Relaxed structures: ZrCoSi

Films of ZrCoSi with (100) faces were cut to different thicknesses. Each has the bulk's composition, and bare surfaces. The in-plane lattice was held at the bulk's, and all atoms relaxed.

The (100) surface of ZrCoSi (Pnma), 6.4 Å film, relaxed in r2SCAN:
12
Lattice="3.8456 0 0 0 7.0736 0 0 0 18.9817" pbc="T T F"
Si 0.961 3.064 6.587
Co 2.884 3.838 7.326
Zr 2.884 1.366 7.702
Zr 0.961 5.538 7.936
Co 0.961 3.101 9.016
Si 0.961 0.777 9.47
Si 2.884 4.314 9.512
Co 2.884 6.638 9.966
Zr 2.884 2.001 11.046
Zr 0.961 4.903 11.279
Co 0.961 0.301 11.656
Si 2.884 6.601 12.395

The (100) surface of ZrCoSi (Pnma), 6.4 Å film, relaxed in PBEsol:
12
Lattice="3.8215 0 0 0 7.0404 0 0 0 18.9817" pbc="T T F"
Si 0.955 3.03 6.605
Co 2.866 3.83 7.339
Zr 2.866 1.344 7.704
Zr 0.955 5.525 7.941
Co 0.955 3.087 9.021
Si 0.955 0.784 9.464
Si 2.866 4.304 9.517
Co 2.866 6.608 9.961
Zr 2.866 2.004 11.041
Zr 0.955 4.865 11.278
Co 0.955 0.31 11.643
Si 2.866 6.55 12.377

The (100) surface of ZrCoSi (Pnma), 6.4 Å film, relaxed in r2SCAN+rVV10:
12
Lattice="3.8357 0 0 0 7.06 0 0 0 18.9817" pbc="T T F"
Si 0.959 3.056 6.583
Co 2.877 3.833 7.324
Zr 2.877 1.36 7.709
Zr 0.959 5.532 7.93
Co 0.959 3.094 9.011
Si 0.959 0.775 9.475
Si 2.877 4.305 9.506
Co 2.877 6.624 9.971
Zr 2.877 2.002 11.051
Zr 0.959 4.89 11.273
Co 0.959 0.303 11.658
Si 2.877 6.586 12.399

The (100) surface of ZrCoSi (Pnma), 9.6 Å film, relaxed in r2SCAN:
18
Lattice="3.8456 0 0 0 7.0736 0 0 0 22.1871" pbc="T T F"
Si 0.961 3.015 6.577
Co 2.884 3.86 7.248
Zr 2.884 1.326 7.753
Zr 0.961 5.572 7.824
Co 0.961 3.109 8.971
Si 2.884 4.346 9.375
Si 0.961 0.695 9.582
Co 2.884 6.592 10.19
Zr 2.884 2.089 10.993
Zr 0.961 4.984 11.195
Co 0.961 0.482 11.997
Si 2.884 6.379 12.605
Si 0.961 2.728 12.812
Co 2.884 3.965 13.217
Zr 2.884 1.502 14.363
Zr 0.961 5.748 14.434
Co 0.961 3.213 14.939
Si 2.884 4.059 15.61

The (100) surface of ZrCoSi (Pnma), 9.6 Å film, relaxed in PBEsol:
18
Lattice="3.8215 0 0 0 7.0404 0 0 0 22.1871" pbc="T T F"
Si 0.955 2.986 6.592
Co 2.866 3.85 7.266
Zr 2.866 1.316 7.776
Zr 0.955 5.562 7.843
Co 0.955 3.079 8.97
Si 2.866 4.33 9.393
Si 0.955 0.701 9.598
Co 2.866 6.563 10.189
Zr 2.866 2.092 10.992
Zr 0.955 4.949 11.196
Co 0.955 0.477 11.999
Si 2.866 6.339 12.589
Si 0.955 2.711 12.794
Co 2.866 3.961 13.217
Zr 2.866 1.479 14.344
Zr 0.955 5.725 14.411
Co 0.955 3.19 14.921
Si 2.866 4.055 15.595

The (100) surface of ZrCoSi (Pnma), 9.6 Å film, relaxed in r2SCAN+rVV10:
18
Lattice="3.8357 0 0 0 7.06 0 0 0 22.1871" pbc="T T F"
Si 0.959 3.005 6.581
Co 2.877 3.853 7.254
Zr 2.877 1.316 7.756
Zr 0.959 5.566 7.827
Co 0.959 3.101 8.976
Si 2.877 4.339 9.379
Si 0.959 0.694 9.586
Co 2.877 6.58 10.192
Zr 2.877 2.087 10.991
Zr 0.959 4.973 11.196
Co 0.959 0.48 11.995
Si 2.877 6.366 12.601
Si 0.959 2.721 12.808
Co 2.877 3.959 13.211
Zr 2.877 1.494 14.36
Zr 0.959 5.744 14.431
Co 0.959 3.207 14.933
Si 2.877 4.055 15.606

The (100) surface of ZrCoSi (Pnma), 12.8 Å film, relaxed in r2SCAN:
24
Lattice="3.8456 0 0 0 7.0736 0 0 0 25.3925" pbc="T T F"
Si 0.961 3.033 6.539
Co 2.884 3.866 7.221
Zr 2.884 1.355 7.76
Zr 0.961 5.582 7.82
Co 0.961 3.084 8.928
Si 2.884 4.327 9.355
Si 0.961 0.709 9.59
Co 2.884 6.583 10.164
Zr 2.884 2.113 11.024
Zr 0.961 4.95 11.147
Co 0.961 0.48 12
Si 2.884 6.361 12.492
Si 0.961 2.824 12.901
Co 2.884 4.016 13.393
Zr 2.884 1.413 14.245
Zr 0.961 5.65 14.369
Co 0.961 3.046 15.229
Si 2.884 4.246 15.802
Si 0.961 0.79 16.038
Co 2.884 6.621 16.465
Zr 2.884 2.045 17.572
Zr 0.961 4.891 17.632
Co 0.961 0.329 18.171
Si 2.884 6.57 18.853

The (100) surface of ZrCoSi (Pnma), 12.8 Å film, relaxed in PBEsol:
24
Lattice="3.8215 0 0 0 7.0404 0 0 0 25.3925" pbc="T T F"
Si 0.955 3.015 6.552
Co 2.866 3.859 7.242
Zr 2.866 1.357 7.804
Zr 0.955 5.575 7.857
Co 0.955 3.052 8.93
Si 2.866 4.306 9.38
Si 0.955 0.716 9.624
Co 2.866 6.554 10.161
Zr 2.866 2.117 11.041
Zr 0.955 4.901 11.162
Co 0.955 0.476 12.004
Si 2.866 6.315 12.486
Si 0.955 2.795 12.906
Co 2.866 3.996 13.388
Zr 2.866 1.381 14.23
Zr 0.955 5.638 14.352
Co 0.955 3.034 15.232
Si 2.866 4.236 15.769
Si 0.955 0.785 16.012
Co 2.866 6.572 16.463
Zr 2.866 2.055 17.536
Zr 0.955 4.877 17.589
Co 0.955 0.338 18.151
Si 2.866 6.536 18.841

The (100) surface of ZrCoSi (Pnma), 12.8 Å film, relaxed in r2SCAN+rVV10:
24
Lattice="3.8357 0 0 0 7.06 0 0 0 25.3925" pbc="T T F"
Si 0.959 3.023 6.547
Co 2.877 3.859 7.232
Zr 2.877 1.345 7.769
Zr 0.959 5.577 7.825
Co 0.959 3.077 8.937
Si 2.877 4.322 9.362
Si 0.959 0.708 9.598
Co 2.877 6.571 10.17
Zr 2.877 2.113 11.026
Zr 0.959 4.939 11.152
Co 0.959 0.48 12.004
Si 2.877 6.347 12.494
Si 0.959 2.817 12.899
Co 2.877 4.01 13.389
Zr 2.877 1.409 14.241
Zr 0.959 5.643 14.367
Co 0.959 3.041 15.222
Si 2.877 4.238 15.794
Si 0.959 0.792 16.031
Co 2.877 6.607 16.455
Zr 2.877 2.047 17.567
Zr 0.959 4.875 17.623
Co 0.959 0.329 18.161
Si 2.877 6.553 18.845

The (100) surface of ZrCoSi (Pnma), 16.0 Å film, relaxed in r2SCAN:
30
Lattice="3.8456 0 0 0 7.0736 0 0 0 28.5979" pbc="T T F"
Si 0.961 3.049 6.522
Co 2.884 3.876 7.209
Zr 2.884 1.371 7.753
Zr 0.961 5.587 7.812
Co 0.961 3.093 8.912
Si 2.884 4.33 9.347
Si 0.961 0.719 9.578
Co 2.884 6.593 10.144
Zr 2.884 2.118 11.021
Zr 0.961 4.947 11.142
Co 0.961 0.491 11.966
Si 2.884 6.37 12.477
Si 0.961 2.804 12.905
Co 2.884 4.018 13.372
Zr 2.884 1.378 14.269
Zr 0.961 5.696 14.329
Co 0.961 3.055 15.226
Si 2.884 4.27 15.693
Si 0.961 0.703 16.121
Co 2.884 6.583 16.632
Zr 2.884 2.127 17.456
Zr 0.961 4.956 17.577
Co 0.961 0.481 18.454
Si 2.884 6.355 19.02
Si 0.961 2.744 19.251
Co 2.884 3.98 19.686
Zr 2.884 1.487 20.786
Zr 0.961 5.703 20.845
Co 0.961 3.197 21.389
Si 2.884 4.025 22.076

The (100) surface of ZrCoSi (Pnma), 16.0 Å film, relaxed in PBEsol:
30
Lattice="3.8215 0 0 0 7.0404 0 0 0 28.5979" pbc="T T F"
Si 0.955 3.03 6.548
Co 2.866 3.869 7.243
Zr 2.866 1.37 7.804
Zr 0.955 5.581 7.861
Co 0.955 3.061 8.928
Si 2.866 4.311 9.384
Si 0.955 0.726 9.621
Co 2.866 6.565 10.153
Zr 2.866 2.12 11.047
Zr 0.955 4.9 11.169
Co 0.955 0.484 11.989
Si 2.866 6.326 12.483
Si 0.955 2.778 12.916
Co 2.866 4.001 13.369
Zr 2.866 1.357 14.265
Zr 0.955 5.683 14.333
Co 0.955 3.04 15.229
Si 2.866 4.262 15.682
Si 0.955 0.715 16.115
Co 2.866 6.556 16.609
Zr 2.866 2.14 17.429
Zr 0.955 4.92 17.551
Co 0.955 0.476 18.445
Si 2.866 6.315 18.977
Si 0.955 2.73 19.214
Co 2.866 3.98 19.67
Zr 2.866 1.459 20.737
Zr 0.955 5.67 20.794
Co 0.955 3.172 21.355
Si 2.866 4.011 22.05

The (100) surface of ZrCoSi (Pnma), 16.0 Å film, relaxed in r2SCAN+rVV10:
30
Lattice="3.8357 0 0 0 7.06 0 0 0 28.5979" pbc="T T F"
Si 0.959 3.037 6.534
Co 2.877 3.868 7.223
Zr 2.877 1.36 7.765
Zr 0.959 5.581 7.821
Co 0.959 3.086 8.926
Si 2.877 4.324 9.358
Si 0.959 0.717 9.59
Co 2.877 6.58 10.154
Zr 2.877 2.116 11.027
Zr 0.959 4.934 11.151
Co 0.959 0.49 11.974
Si 2.877 6.356 12.482
Si 0.959 2.796 12.908
Co 2.877 4.011 13.372
Zr 2.877 1.373 14.267
Zr 0.959 5.687 14.331
Co 0.959 3.049 15.226
Si 2.877 4.264 15.69
Si 0.959 0.704 16.116
Co 2.877 6.57 16.624
Zr 2.877 2.125 17.447
Zr 0.959 4.944 17.571
Co 0.959 0.48 18.444
Si 2.877 6.343 19.008
Si 0.959 2.736 19.24
Co 2.877 3.974 19.672
Zr 2.877 1.479 20.777
Zr 0.959 5.7 20.833
Co 0.959 3.192 21.375
Si 2.877 4.023 22.064
